Relaxed structures: InGaSbBi

Biaxial strain was applied to InGaSbBi in the (10-10) plane. Positive strain is tensile. Indices refer to the conventional cell of the ordered crystal (R3m). The atoms and the rest of the lattice relaxed, so that the only stress is the imposed one.

InGaSbBi (R3m), -1.5% biaxial strain in the (10-10) plane, relaxed in PBEsol (VASP):
{"group": "Cm", "cell": {"a": 7.95, "b": 4.46, "c": 7.841, "beta": 110.23}, "sites": [["Bi", "2a", 0.1214, 0, 0.3601], ["Ga", "2a", 0.4964, 0.5, 0.9914], ["In", "2a", 0.001, 0.5, 0.509], ["Sb", "2a", 0.1312, 0.5, 0.8896]]}

InGaSbBi (R3m), +1.5% biaxial strain in the (10-10) plane, relaxed in PBEsol (VASP):
{"group": "Cm", "cell": {"a": 7.739, "b": 4.596, "c": 7.988, "beta": 108.37}, "sites": [["Bi", "2a", 0.1177, 0, 0.3582], ["Ga", "2a", 0.4989, 0.5, 0.9937], ["In", "2a", 0.0055, 0.5, 0.5113], ["Sb", "2a", 0.1279, 0.5, 0.8868]]}

InGaSbBi (R3m), +3% biaxial strain in the (10-10) plane, relaxed in PBEsol (VASP):
{"group": "Cm", "cell": {"a": 7.641, "b": 4.664, "c": 8.066, "beta": 107.51}, "sites": [["Bi", "2a", 0.1158, 0, 0.3574], ["Ga", "2a", 0.5, 0.5, 0.9944], ["In", "2a", 0.0077, 0.5, 0.5124], ["Sb", "2a", 0.1265, 0.5, 0.8858]]}

InGaSbBi (R3m), +3% biaxial strain in the (10-10) plane, other dimensions held, relaxed in PBEsol (VASP):
{"group": "Cm", "cell": {"a": 7.843, "b": 4.664, "c": 8.125, "beta": 108.77}, "sites": [["Bi", "2a", 0.1174, 0, 0.359], ["Ga", "2a", 0.4994, 0.5, 0.9943], ["In", "2a", 0.0056, 0.5, 0.5107], ["Sb", "2a", 0.1277, 0.5, 0.8861]]}
